Relaxed structures: MnHgSeTe

Films of MnHgSeTe with (11-20) faces were cut to different thicknesses. Each has the bulk's composition, and bare surfaces. Indices refer to the conventional cell of the ordered crystal (P3m1). The in-plane lattice was held at the bulk's, and all atoms relaxed.

The (11-20) surface of MnHgSeTe (P3m1), 4.4 Å film, spin-polarized, not the ground state, relaxed in PBEsol (GPAW):
8
Lattice="7.1015 0 0 0 7.5907 0 0 0 15.1926" pbc="T T F"
Te 4.49 1.197 6.186
Se 1.132 6.35 6.37
Hg 7.014 0.953 7.206
Mn 3.343 6.682 7.315
Mn 3.343 2.886 7.878
Hg 7.014 4.748 7.986
Se 1.132 2.554 8.823
Te 4.49 4.993 9.006

The (11-20) surface of MnHgSeTe (P3m1), 6.6 Å film, spin-polarized, not the ground state, relaxed in PBEsol (GPAW):
12
Lattice="7.1015 0 0 0 7.5907 0 0 0 17.3851" pbc="T T F"
Te 4.385 1.509 6.311
Se 1.064 6.178 6.394
Hg 6.917 0.783 6.946
Mn 3.329 6.78 7.002
Se 1.072 2.45 8.693
Mn 3.562 2.474 8.693
Hg 0.298 5.06 8.693
Te 4.511 5.06 8.693
Hg 6.917 0.783 10.439
Mn 3.329 6.78 10.383
Se 1.064 6.178 10.991
Te 4.385 1.509 11.074

The (11-20) surface of MnHgSeTe (P3m1), 8.8 Å film, spin-polarized, not the ground state, relaxed in PBEsol (GPAW):
16
Lattice="7.1015 0 0 0 7.5907 0 0 0 19.5777" pbc="T T F"
Te 4.362 1.419 6.201
Se 1.094 6.262 6.47
Hg 6.862 0.82 7.039
Mn 3.264 6.889 7.354
Mn 3.543 2.472 8.516
Hg 0.188 5.029 8.609
Se 1.072 2.472 8.702
Te 4.47 5 8.836
Te 4.47 1.205 10.742
Se 1.072 6.267 10.875
Hg 0.188 1.234 10.969
Mn 3.543 6.267 11.062
Mn 3.264 3.093 12.224
Hg 6.862 4.615 12.539
Se 1.094 2.467 13.108
Te 4.362 5.214 13.376
